Relaxed structures: ScCo3P2

Shear strain was applied to ScCo3P2 between [1-100] and [0001]. The strain is the decrease of the right angle between them, in hundredths of a radian. Only the atoms relaxed in the strained cells.

ScCo3P2 (P6/mmm), +1.2% shear strain between [1-100] and [0001], spin-polarized, relaxed in PBE (VASP):
{"group": "C2/m", "cell": {"a": 8.68, "b": 5.011, "c": 3.428, "beta": 90.69}, "sites": [["Co", "2d", 0, 0.5, 0.5], ["Co", "4f", 0.25, 0.25, 0.5], ["P", "4i", 0.1667, 0.5, 0], ["Sc", "2a", 0, 0, 0]]}

ScCo3P2 (P6/mmm), +2.4% shear strain between [1-100] and [0001], spin-polarized, relaxed in PBE (VASP):
{"group": "C2/m", "cell": {"a": 8.68, "b": 5.011, "c": 3.429, "beta": 91.38}, "sites": [["Co", "2d", 0, 0.5, 0.5], ["Co", "4f", 0.25, 0.25, 0.5], ["P", "4i", 0.1668, 0.5, 0], ["Sc", "2a", 0, 0, 0]]}

ScCo3P2 (P6/mmm), +3.6% shear strain between [1-100] and [0001], spin-polarized, relaxed in PBE (VASP):
{"group": "C2/m", "cell": {"a": 8.681, "b": 5.011, "c": 3.429, "beta": 92.06}, "sites": [["Co", "2d", 0, 0.5, 0.5], ["Co", "4f", 0.25, 0.25, 0.5], ["P", "4i", 0.1669, 0.5, 0], ["Sc", "2a", 0, 0, 0]]}
